Relaxed structures: LaYTl2S4

In LaYTl2S4, a fraction x of the S atoms was replaced by Te. Every composition used one cell of 8 atoms with 4 of these sites, and the atoms and the lattice relaxed.

LaYTl2S4 (P2/m), relaxed in BEEF-vdW (VASP):
{"group": "P2/m", "cell": {"a": 7.251, "b": 4.182, "c": 7.936, "beta": 107.67}, "sites": [["La", "1f", 0, 0.5, 0.5], ["S", "2m", 0.2455, 0, 0.7006], ["S", "2n", 0.2785, 0.5, 0.3033], ["Tl", "1a", 0, 0, 0], ["Tl", "1e", 0.5, 0.5, 0], ["Y", "1g", 0.5, 0, 0.5]]}

LaYTl2S4 (P2/m), relaxed in r2SCAN+SOC (our DFT code):
{"group": "P2/m", "cell": {"a": 7.191, "b": 4.146, "c": 7.819, "beta": 107.79}, "sites": [["La", "1f", 0, 0.5, 0.5], ["S", "2m", 0.2472, 0, 0.7047], ["S", "2n", 0.2775, 0.5, 0.2994], ["Tl", "1a", 0, 0, 0], ["Tl", "1e", 0.5, 0.5, 0], ["Y", "1g", 0.5, 0, 0.5]]}

LaYTl2TeS3 (Pm), relaxed in PBEsol (our DFT code):
{"group": "Pm", "cell": {"a": 7.231, "b": 4.163, "c": 7.999, "beta": 106.04}, "sites": [["La", "1b", 0.9967, 0.5, 0.4814], ["S", "1a", 0.7632, 0, 0.3033], ["S", "1b", 0.2953, 0.5, 0.31], ["S", "1b", 0.7242, 0.5, 0.6836], ["Te", "1a", 0.2573, 0, 0.7464], ["Tl", "1a", 0.9366, 0, 0.9538], ["Tl", "1b", 0.5166, 0.5, 0.0307], ["Y", "1a", 0.5101, 0, 0.4909]]}

LaYTl2Te2S2 (P2/m), unstable to distortion according to a learned potential, relaxed in PBEsol (our DFT code):
{"group": "P2/m", "cell": {"a": 7.427, "b": 4.243, "c": 8.264, "beta": 106.07}, "sites": [["La", "1f", 0, 0.5, 0.5], ["S", "2n", 0.2845, 0.5, 0.3231], ["Te", "2m", 0.2524, 0, 0.7364], ["Tl", "1a", 0, 0, 0], ["Tl", "1e", 0.5, 0.5, 0], ["Y", "1g", 0.5, 0, 0.5]]}

LaYTl2Te2S2 (P2/m), unstable to distortion according to a learned potential, relaxed in BEEF-vdW (VASP):
{"group": "P2/m", "cell": {"a": 7.613, "b": 4.354, "c": 8.571, "beta": 105.87}, "sites": [["La", "1f", 0, 0.5, 0.5], ["S", "2n", 0.2863, 0.5, 0.3322], ["Te", "2m", 0.2497, 0, 0.7308], ["Tl", "1a", 0, 0, 0], ["Tl", "1e", 0.5, 0.5, 0], ["Y", "1g", 0.5, 0, 0.5]]}

LaYTl2Te2S2 (P2/m), unstable to distortion according to a learned potential, relaxed in r2SCAN+SOC (our DFT code):
{"group": "P2/m", "cell": {"a": 7.543, "b": 4.312, "c": 8.408, "beta": 106.06}, "sites": [["La", "1f", 0, 0.5, 0.5], ["S", "2n", 0.2854, 0.5, 0.3273], ["Te", "2m", 0.2514, 0, 0.7351], ["Tl", "1a", 0, 0, 0], ["Tl", "1e", 0.5, 0.5, 0], ["Y", "1g", 0.5, 0, 0.5]]}

LaYTl2Te3S (Pm), relaxed in PBEsol (our DFT code):
{"group": "Pm", "cell": {"a": 7.584, "b": 4.355, "c": 8.311, "beta": 106.38}, "sites": [["La", "1b", 0.0116, 0.5, 0.4841], ["S", "1b", 0.2991, 0.5, 0.331], ["Te", "1a", 0.2478, 0, 0.723], ["Te", "1a", 0.746, 0, 0.2628], ["Te", "1b", 0.7341, 0.5, 0.723], ["Tl", "1a", 0.9929, 0, 0.9826], ["Tl", "1b", 0.4802, 0.5, 0.0061], ["Y", "1a", 0.4883, 0, 0.4875]]}

LaYTl2Te4 (P2/m), relaxed in PBEsol (our DFT code):
{"group": "P2/m", "cell": {"a": 7.741, "b": 4.467, "c": 8.384, "beta": 107.86}, "sites": [["La", "1f", 0, 0.5, 0.5], ["Te", "2m", 0.2523, 0, 0.7249], ["Te", "2n", 0.2702, 0.5, 0.28], ["Tl", "1a", 0, 0, 0], ["Tl", "1e", 0.5, 0.5, 0], ["Y", "1g", 0.5, 0, 0.5]]}

LaYTl2Te4 (P2/m), relaxed in BEEF-vdW (VASP):
{"group": "P2/m", "cell": {"a": 7.978, "b": 4.602, "c": 8.697, "beta": 107.73}, "sites": [["La", "1f", 0, 0.5, 0.5], ["Te", "2m", 0.2492, 0, 0.7163], ["Te", "2n", 0.2728, 0.5, 0.2886], ["Tl", "1a", 0, 0, 0], ["Tl", "1e", 0.5, 0.5, 0], ["Y", "1g", 0.5, 0, 0.5]]}

LaYTl2Te4 (P2/m), relaxed in r2SCAN+SOC (our DFT code):
{"group": "P2/m", "cell": {"a": 7.902, "b": 4.557, "c": 8.517, "beta": 107.94}, "sites": [["La", "1f", 0, 0.5, 0.5], ["Te", "2m", 0.2511, 0, 0.7213], ["Te", "2n", 0.2714, 0.5, 0.2837], ["Tl", "1a", 0, 0, 0], ["Tl", "1e", 0.5, 0.5, 0], ["Y", "1g", 0.5, 0, 0.5]]}
